Relaxed structures: HfZrAsP

In HfZrAsP, every As atom was replaced by Si or Sb. Each began in the structure of HfZrAsP, and the atoms and the lattice relaxed within its symmetry.

HfZrAsP (P-6m2), relaxed in PBEsol (our DFT code):
{"group": "P-6m2", "cell": {"a": 3.694, "c": 12.57}, "sites": [["As", "1a", 0, 0, 0], ["As", "1d", "1/3", "2/3", 0.5], ["Hf", "2g", 0, 0, 0.3629], ["P", "2i", "2/3", "1/3", 0.2532], ["Zr", "2h", "1/3", "2/3", 0.1397]]}

HfZrAsP (P-6m2), relaxed in LDA (GPAW):
{"group": "P-6m2", "cell": {"a": 3.669, "c": 12.476}, "sites": [["As", "1a", 0, 0, 0], ["As", "1d", "1/3", "2/3", 0.5], ["Hf", "2g", 0, 0, 0.363], ["P", "2i", "2/3", "1/3", 0.2529], ["Zr", "2h", "1/3", "2/3", 0.1396]]}

HfZrAsP (P-6m2), relaxed in TM (VASP):
{"group": "P-6m2", "cell": {"a": 3.699, "c": 12.61}, "sites": [["As", "1a", 0, 0, 0], ["As", "1d", "1/3", "2/3", 0.5], ["Hf", "2g", 0, 0, 0.3633], ["P", "2i", "2/3", "1/3", 0.2539], ["Zr", "2h", "1/3", "2/3", 0.14]]}

HfZrAsP (P-6m2), relaxed in HSE06 (our DFT code):
{"group": "P-6m2", "cell": {"a": 3.718, "c": 12.633}, "sites": [["As", "1a", 0, 0, 0], ["As", "1d", "1/3", "2/3", 0.5], ["Hf", "2g", 0, 0, 0.3627], ["P", "2i", "2/3", "1/3", 0.2526], ["Zr", "2h", "1/3", "2/3", 0.1393]]}

HfZrAsP (P-6m2), relaxed in HISS (our DFT code):
{"group": "P-6m2", "cell": {"a": 3.713, "c": 12.595}, "sites": [["As", "1a", 0, 0, 0], ["As", "1d", "1/3", "2/3", 0.5], ["Hf", "2g", 0, 0, 0.3629], ["P", "2i", "2/3", "1/3", 0.2528], ["Zr", "2h", "1/3", "2/3", 0.1393]]}

HfZrSiP (P-6m2), relaxed in PBEsol (our DFT code):
{"group": "P-6m2", "cell": {"a": 3.637, "c": 12.879}, "sites": [["Hf", "2g", 0, 0, 0.3669], ["P", "2i", "2/3", "1/3", 0.2539], ["Si", "1a", 0, 0, 0], ["Si", "1d", "1/3", "2/3", 0.5], ["Zr", "2h", "1/3", "2/3", 0.1384]]}

HfZrSiP (P-6m2), relaxed in LDA (GPAW):
{"group": "P-6m2", "cell": {"a": 3.61, "c": 12.811}, "sites": [["Hf", "2g", 0, 0, 0.3666], ["P", "2i", "2/3", "1/3", 0.2536], ["Si", "1a", 0, 0, 0], ["Si", "1d", "1/3", "2/3", 0.5], ["Zr", "2h", "1/3", "2/3", 0.1386]]}

HfZrSiP (P-6m2), relaxed in TM (VASP):
{"group": "P-6m2", "cell": {"a": 3.645, "c": 12.907}, "sites": [["Hf", "2g", 0, 0, 0.3676], ["P", "2i", "2/3", "1/3", 0.2545], ["Si", "1a", 0, 0, 0], ["Si", "1d", "1/3", "2/3", 0.5], ["Zr", "2h", "1/3", "2/3", 0.138]]}

HfZrSiP (P-6m2), relaxed in HISS (our DFT code):
{"group": "P-6m2", "cell": {"a": 3.713, "c": 12.671}, "sites": [["Hf", "2g", 0, 0, 0.3688], ["P", "2i", "2/3", "1/3", 0.2531], ["Si", "1a", 0, 0, 0], ["Si", "1d", "1/3", "2/3", 0.5], ["Zr", "2h", "1/3", "2/3", 0.1343]]}

HfZrSbP (P-6m2), relaxed in PBEsol (our DFT code):
{"group": "P-6m2", "cell": {"a": 3.776, "c": 13.155}, "sites": [["Hf", "2g", 0, 0, 0.3538], ["P", "2i", "2/3", "1/3", 0.2532], ["Sb", "1a", 0, 0, 0], ["Sb", "1d", "1/3", "2/3", 0.5], ["Zr", "2h", "1/3", "2/3", 0.1489]]}

HfZrSbP (P-6m2), relaxed in LDA (GPAW):
{"group": "P-6m2", "cell": {"a": 3.749, "c": 13.032}, "sites": [["Hf", "2g", 0, 0, 0.3541], ["P", "2i", "2/3", "1/3", 0.253], ["Sb", "1a", 0, 0, 0], ["Sb", "1d", "1/3", "2/3", 0.5], ["Zr", "2h", "1/3", "2/3", 0.1486]]}

HfZrSbP (P-6m2), relaxed in TM (VASP):
{"group": "P-6m2", "cell": {"a": 3.776, "c": 13.207}, "sites": [["Hf", "2g", 0, 0, 0.3541], ["P", "2i", "2/3", "1/3", 0.254], ["Sb", "1a", 0, 0, 0], ["Sb", "1d", "1/3", "2/3", 0.5], ["Zr", "2h", "1/3", "2/3", 0.1492]]}

HfZrSbP (P-6m2), relaxed in HSE06 (our DFT code):
{"group": "P-6m2", "cell": {"a": 3.807, "c": 13.183}, "sites": [["Hf", "2g", 0, 0, 0.3537], ["P", "2i", "2/3", "1/3", 0.2527], ["Sb", "1a", 0, 0, 0], ["Sb", "1d", "1/3", "2/3", 0.5], ["Zr", "2h", "1/3", "2/3", 0.1484]]}

HfZrSbP (P-6m2), relaxed in HISS (our DFT code):
{"group": "P-6m2", "cell": {"a": 3.803, "c": 13.136}, "sites": [["Hf", "2g", 0, 0, 0.354], ["P", "2i", "2/3", "1/3", 0.2529], ["Sb", "1a", 0, 0, 0], ["Sb", "1d", "1/3", "2/3", 0.5], ["Zr", "2h", "1/3", "2/3", 0.1483]]}

HfZrSbP (P-6m2), held on the lattice of HfZrAsP, relaxed in r2SCAN (our DFT code):
{"group": "P-6m2", "cell": {"a": 3.737, "c": 12.63}, "sites": [["Hf", "2g", 0, 0, 0.3547], ["P", "2i", "2/3", "1/3", 0.2535], ["Sb", "1a", 0, 0, 0], ["Sb", "1d", "1/3", "2/3", 0.5], ["Zr", "2h", "1/3", "2/3", 0.1481]]}

HfZrSbP (P-6m2), held on the lattice of HfZrAsP, relaxed in PBEsol (our DFT code):
{"group": "P-6m2", "cell": {"a": 3.694, "c": 12.569}, "sites": [["Hf", "2g", 0, 0, 0.3544], ["P", "2i", "2/3", "1/3", 0.2529], ["Sb", "1a", 0, 0, 0], ["Sb", "1d", "1/3", "2/3", 0.5], ["Zr", "2h", "1/3", "2/3", 0.148]]}

HfZrSbP (P-6m2), held on the lattice of HfZrAsP, relaxed in LDA (GPAW):
{"group": "P-6m2", "cell": {"a": 3.669, "c": 12.477}, "sites": [["Hf", "2g", 0, 0, 0.3547], ["P", "2i", "2/3", "1/3", 0.2526], ["Sb", "1a", 0, 0, 0], ["Sb", "1d", "1/3", "2/3", 0.5], ["Zr", "2h", "1/3", "2/3", 0.1477]]}

HfZrSbP (P-6m2), held on the lattice of HfZrAsP, relaxed in TM (VASP):
{"group": "P-6m2", "cell": {"a": 3.699, "c": 12.61}, "sites": [["Hf", "2g", 0, 0, 0.3547], ["P", "2i", "2/3", "1/3", 0.2535], ["Sb", "1a", 0, 0, 0], ["Sb", "1d", "1/3", "2/3", 0.5], ["Zr", "2h", "1/3", "2/3", 0.1483]]}

HfZrSbP (P-6m2), held on the lattice of HfZrAsP, relaxed in HISS (our DFT code):
{"group": "P-6m2", "cell": {"a": 3.713, "c": 12.596}, "sites": [["Hf", "2g", 0, 0, 0.3545], ["P", "2i", "2/3", "1/3", 0.2526], ["Sb", "1a", 0, 0, 0], ["Sb", "1d", "1/3", "2/3", 0.5], ["Zr", "2h", "1/3", "2/3", 0.1477]]}
